SrYGa4 (I-4m2)

The starting structure is a calculated one from the Alexandria database (agm005779934).

Method
The geometry is from r2SCAN (our DFT code, 500 eV cutoff) under symmetry constraints. Values from the hybrid HSE06 (our DFT code), PBEsol (our DFT code) and the machine-learned potential SevenNet-0 follow a separate relaxation.

Computing times, on virtual CPUs of a shared AMD EPYC server
Method | k-points | One run
r2SCAN (our DFT code) | 9×9×9 | 84 s on 1 CPU
PBEsol (our DFT code) | 9×9×9 | 46 s on 1 CPU
r2SCAN+SOC (our DFT code) | 9×9×9 | 77 s on 2 CPUs
OFR2 (VASP) | 9×9×9 | not given
HSE06 (our DFT code) | 7×7×7 | 55 s on 6 CPUs
SevenNet-0 | n/a | under 1 s on 1 CPU
One run is the wall time to compute the 6-atom cell from scratch, at fixed geometry with those k-points, plus any analysis of its bands, orbitals and charges, which differs between methods.

HSE06 tends to make a metal's bands too wide and its moments too large, so a GGA is often nearer to measurement. The density of states is a broadened average over interpolated bands, and can be 20% or more from the value at the Fermi level itself.

Properties
Property | r2SCAN | HSE06 | PBEsol | SevenNet-0
Formation energy (eV/atom) | −0.630 | −0.580 | −0.566 | −0.547
Volume per atom (Å³) | 22.77 | 23.05 | 22.15 | 23.38
Bulk modulus (GPa) | n/a | 62 | 64 | 52
Density of states at E_F (states/eV per atom) | 0.52 | 0.45 | 0.59 | n/a
Shear modulus (GPa) | n/a | 40 | 40 | 13
Debye temperature from elasticity (K) | n/a | 313 | 311 | 181
Highest phonon at Γ (cm⁻¹) | 251 | 251 | 253 | 211

It has no band gap in r2SCAN, and the states at the Fermi level are mainly Ga p and Y d. It has none in HSE06 either.

Stability
At 0 K, r2SCAN finds no imaginary vibration at the zone centre.

Structure
data_SrYGa4
_symmetry_space_group_name_H-M 'I-4m2'
_symmetry_Int_Tables_number 119
_cell_length_a 4.268
_cell_length_b 4.268
_cell_length_c 15.001
_cell_angle_alpha 90
_cell_angle_beta 90
_cell_angle_gamma 90
loop_
_atom_site_label
_atom_site_fract_x
_atom_site_fract_y
_atom_site_fract_z
Ga1 0 0 0.4138
Ga2 0.5 0 0.1694
Sr1 0 0 0
Y1 0 0.5 0.25